Orthorhombic Ti2Pt2GeSi from first principles

Ti2Pt2GeSi was built from Ti2Ni2GeSi (Pmn21; itself made from TiNiSi by substitution) by replacing Ni by Pt.

How was it computed?
PBE: plane-wave DFT (VASP), gave the structure
SevenNet-0: machine-learned potential, relaxed for itself

Computing times, on virtual CPUs of a shared server
Method | k-points | One run
PBE (VASP) | 8×5×4 | 3.5 min on 4 CPUs
revTPSS (VASP) | 8×5×4 | 7.2 min on 6 CPUs
SevenNet-0 | n/a | under 1 s on 1 CPU
One run is the wall time to compute the 12-atom cell from scratch, at fixed geometry with those k-points, plus any analysis of its bands, orbitals and charges, which differs between methods.

The density of states is a broadened average over interpolated bands, and can be 20% or more from the value at the Fermi level itself. A review of the runs doubts the density of states, as the average over energy may be far from the value at the Fermi level itself, and can even change the other way.

What does the calculation predict?
Property | Method and value
Formation energy (eV/atom) | PBE gives −0.897, SevenNet-0 gives −0.932
Volume per atom (Å³) | PBE gives 15.44, SevenNet-0 gives 15.50
Bulk modulus (GPa) | SevenNet-0 gives 156
Density of states within 0.4 eV of E_F (states/eV per atom) | PBE gives 0.48

It has no band gap in PBE, and the states at the Fermi level are mainly Ti d and Pt d.

What is known of its stability?
At 0 K, SevenNet-0 finds no imaginary vibration in a supercell of 48 atoms.

Where are the atoms?
The crystal is orthorhombic (Pmn21). Its primitive cell in POSCAR format:
Ti2Pt2GeSi
1.0
3.8613 0 0
0 6.4151 0
0 0 7.4812
Si Ti Pt Ge
2 4 4 2
Direct
0 0.5025 0.6231
0.5 0.4975 0.1231
0 0.7766 0.1786
0.5 0.7173 0.8218
0 0.2827 0.3218
0.5 0.2234 0.6786
0 0.8853 0.5638
0.5 0.5913 0.4354
0 0.4087 0.9354
0.5 0.1147 0.0638
0.5 0.0011 0.3773
0 0.9989 0.8773